Relaxed structures: AlGaN2

Biaxial strain was applied to AlGaN2 in the (001) plane. Positive strain is tensile. The atoms and the rest of the lattice relaxed, so that the only stress is the imposed one.

AlGaN2 (P-4m2), -2% biaxial strain in the (001) plane, relaxed in PBEsol:
{"group": "P-4m2", "cell": {"a": 3.08, "c": 4.519}, "sites": [["Al", "1a", 0, 0, 0], ["Ga", "1c", 0.5, 0.5, 0.5], ["N", "2g", 0, 0.5, 0.2402]]}

AlGaN2 (P-4m2), -1% biaxial strain in the (001) plane, relaxed in PBEsol:
{"group": "P-4m2", "cell": {"a": 3.111, "c": 4.472}, "sites": [["Al", "1a", 0, 0, 0], ["Ga", "1c", 0.5, 0.5, 0.5], ["N", "2g", 0, 0.5, 0.24]]}

AlGaN2 (P-4m2), +1% biaxial strain in the (001) plane, relaxed in PBEsol:
{"group": "P-4m2", "cell": {"a": 3.174, "c": 4.374}, "sites": [["Al", "1a", 0, 0, 0], ["Ga", "1c", 0.5, 0.5, 0.5], ["N", "2g", 0, 0.5, 0.2393]]}

AlGaN2 (P-4m2), +2% biaxial strain in the (001) plane, relaxed in PBEsol:
{"group": "P-4m2", "cell": {"a": 3.205, "c": 4.322}, "sites": [["Al", "1a", 0, 0, 0], ["Ga", "1c", 0.5, 0.5, 0.5], ["N", "2g", 0, 0.5, 0.239]]}

AlGaN2 (P-4m2), +2% biaxial strain in the (001) plane, other dimensions held, relaxed in PBEsol:
{"group": "P-4m2", "cell": {"a": 3.205, "c": 4.424}, "sites": [["Al", "1a", 0, 0, 0], ["Ga", "1c", 0.5, 0.5, 0.5], ["N", "2g", 0, 0.5, 0.2394]]}
